Relaxed structures: CaIrGaSn

Hydrostatic pressure was applied to CaIrGaSn. The atoms and the lattice relaxed at each pressure.

CaIrGaSn (Cmc21), relaxed in PBEsol:
{"group": "Cmc2_1", "cell": {"a": 4.259, "b": 10.47, "c": 7.23}, "sites": [["Ca", "4a", 0, 0.0719, 0.9996], ["Ga", "4a", 0, 0.3402, 0.2156], ["Ir", "4a", 0, 0.2107, 0.5221], ["Sn", "4a", 0, 0.3654, 0.8167]]}

CaIrGaSn (Cmc21), relaxed in HSE06:
{"group": "Cmc2_1", "cell": {"a": 4.256, "b": 10.589, "c": 7.333}, "sites": [["Ca", "4a", 0, 0.0685, 0.0009], ["Ga", "4a", 0, 0.3377, 0.2149], ["Ir", "4a", 0, 0.2124, 0.5213], ["Sn", "4a", 0, 0.3606, 0.8167]]}

CaIrGaSn (Cmc21), at 0.5 GPa, relaxed in r2SCAN:
{"group": "Cmc2_1", "cell": {"a": 4.272, "b": 10.574, "c": 7.263}, "sites": [["Ca", "4a", 0, 0.0703, 0.9995], ["Ga", "4a", 0, 0.3386, 0.2149], ["Ir", "4a", 0, 0.211, 0.5222], ["Sn", "4a", 0, 0.363, 0.8174]]}

CaIrGaSn (Cmc21), at 0.5 GPa, relaxed in PBEsol:
{"group": "Cmc2_1", "cell": {"a": 4.258, "b": 10.436, "c": 7.209}, "sites": [["Ca", "4a", 0, 0.0723, 0.9996], ["Ga", "4a", 0, 0.3408, 0.2156], ["Ir", "4a", 0, 0.2104, 0.5221], ["Sn", "4a", 0, 0.3661, 0.8166]]}

CaIrGaSn (Cmc21), at 0.5 GPa, relaxed in HSE06:
{"group": "Cmc2_1", "cell": {"a": 4.253, "b": 10.554, "c": 7.314}, "sites": [["Ca", "4a", 0, 0.0689, 0.001], ["Ga", "4a", 0, 0.3385, 0.215], ["Ir", "4a", 0, 0.2121, 0.5213], ["Sn", "4a", 0, 0.3612, 0.8166]]}

CaIrGaSn (Cmc21), at 1 GPa, relaxed in r2SCAN (doubtful):
{"group": "Cmc2_1", "cell": {"a": 4.27, "b": 10.538, "c": 7.244}, "sites": [["Ca", "4a", 0, 0.0708, 0.9996], ["Ga", "4a", 0, 0.3393, 0.2149], ["Ir", "4a", 0, 0.2107, 0.5221], ["Sn", "4a", 0, 0.3637, 0.8172]]}

CaIrGaSn (Cmc21), at 1 GPa, relaxed in PBEsol:
{"group": "Cmc2_1", "cell": {"a": 4.256, "b": 10.405, "c": 7.189}, "sites": [["Ca", "4a", 0, 0.0728, 0.9997], ["Ga", "4a", 0, 0.3414, 0.2157], ["Ir", "4a", 0, 0.21, 0.5221], ["Sn", "4a", 0, 0.3667, 0.8165]]}

CaIrGaSn (Cmc21), at 1 GPa, relaxed in HSE06:
{"group": "Cmc2_1", "cell": {"a": 4.251, "b": 10.52, "c": 7.294}, "sites": [["Ca", "4a", 0, 0.0694, 0.0011], ["Ga", "4a", 0, 0.3391, 0.2151], ["Ir", "4a", 0, 0.2119, 0.5213], ["Sn", "4a", 0, 0.3619, 0.8165]]}

CaIrGaSn (Cmc21), at 1.5 GPa, relaxed in r2SCAN:
{"group": "Cmc2_1", "cell": {"a": 4.269, "b": 10.503, "c": 7.224}, "sites": [["Ca", "4a", 0, 0.0713, 0.9997], ["Ga", "4a", 0, 0.3401, 0.215], ["Ir", "4a", 0, 0.2104, 0.5221], ["Sn", "4a", 0, 0.3643, 0.8171]]}

CaIrGaSn (Cmc21), at 1.5 GPa, relaxed in PBEsol:
{"group": "Cmc2_1", "cell": {"a": 4.254, "b": 10.375, "c": 7.17}, "sites": [["Ca", "4a", 0, 0.0732, 0.9997], ["Ga", "4a", 0, 0.342, 0.2157], ["Ir", "4a", 0, 0.2097, 0.5221], ["Sn", "4a", 0, 0.3673, 0.8164]]}

CaIrGaSn (Cmc21), at 1.5 GPa, relaxed in HSE06:
{"group": "Cmc2_1", "cell": {"a": 4.249, "b": 10.487, "c": 7.275}, "sites": [["Ca", "4a", 0, 0.0698, 0.0012], ["Ga", "4a", 0, 0.3398, 0.2151], ["Ir", "4a", 0, 0.2116, 0.5212], ["Sn", "4a", 0, 0.3625, 0.8164]]}

CaIrGaSn (Cmc21), at 2 GPa, relaxed in r2SCAN:
{"group": "Cmc2_1", "cell": {"a": 4.268, "b": 10.471, "c": 7.204}, "sites": [["Ca", "4a", 0, 0.0717, 0.9998], ["Ga", "4a", 0, 0.3407, 0.215], ["Ir", "4a", 0, 0.2101, 0.522], ["Sn", "4a", 0, 0.3649, 0.817]]}

CaIrGaSn (Cmc21), at 2 GPa, relaxed in PBEsol:
{"group": "Cmc2_1", "cell": {"a": 4.253, "b": 10.346, "c": 7.15}, "sites": [["Ca", "4a", 0, 0.0736, 0.9998], ["Ga", "4a", 0, 0.3425, 0.2158], ["Ir", "4a", 0, 0.2094, 0.5221], ["Sn", "4a", 0, 0.3678, 0.8163]]}

CaIrGaSn (Cmc21), at 2 GPa, relaxed in HSE06:
{"group": "Cmc2_1", "cell": {"a": 4.247, "b": 10.456, "c": 7.257}, "sites": [["Ca", "4a", 0, 0.0702, 0.0012], ["Ga", "4a", 0, 0.3404, 0.2152], ["Ir", "4a", 0, 0.2113, 0.5212], ["Sn", "4a", 0, 0.3631, 0.8163]]}
